Crystal record: NbMo3C4 (Fmm2)

This crystal was modelled from WC (P-6m2) by replacing 25% of the W by Nb in an ordered pattern, then replacing W by Mo.

How was it computed?
r2SCAN: meta-GGA DFT (our DFT code), gave the structure
HSE06: hybrid DFT (our DFT code), relaxed for itself
PET-OMat-S: machine-learned potential, relaxed for itself

Computing times, on virtual CPUs of a shared AMD EPYC server
Method | k-points | One run
r2SCAN (our DFT code) | 10×10×10 | 1.8 min on 1 CPU
r2SCAN (GPAW) | 10×10×10 | not given
rMS-RPBEl (VASP) | 10×10×10 | not given
r2SCAN+rVV10 (our DFT code) | 10×10×10 | 2.6 min on 1 CPU
HSE06 (our DFT code) | 8×8×8 | 61 s on 6 CPUs
PET-OMat-S | n/a | under 1 s on 1 CPU
One run is the wall time to compute the 8-atom cell from scratch, at fixed geometry with those k-points, plus any analysis of its bands, orbitals and charges, which differs between methods.

The formation energy's elemental references include diamond-cubic C. HSE06 tends to make a metal's bands too wide and its moments too large, so a GGA is often nearer to measurement. The density of states is a broadened average over interpolated bands, and can be 20% or more from the value at the Fermi level itself.

Where are the atoms?
Orthorhombic, Fmm2 (No. 42), with a = 5.677 Å, b = 5.900 Å, c = 10.162 Å
C 8d (0.259, 0, 0.1688), 8b (1/4, 1/4, 0.4144)
Nb 4a (0, 0, 0.9996)
Mo 8c (0, 0.253, 0.2503), 4a (0, 0, 0.5001)

What is known of its stability?
At 0 K, PET-OMat-S finds no imaginary vibration in a supercell of 64 atoms.

What does the calculation predict?
Formation energy (eV/atom): r2SCAN gives −0.226, HSE06 gives −0.192, PET-OMat-S gives −0.216
Volume per atom (Å³): r2SCAN gives 10.64, HSE06 gives 10.42, PET-OMat-S gives 10.73
Bulk modulus (GPa): PET-OMat-S gives 323
Density of states at E_F (states/eV per atom): r2SCAN gives 0.35, HSE06 gives 0.28

It has no band gap in r2SCAN. It has none in HSE06 either.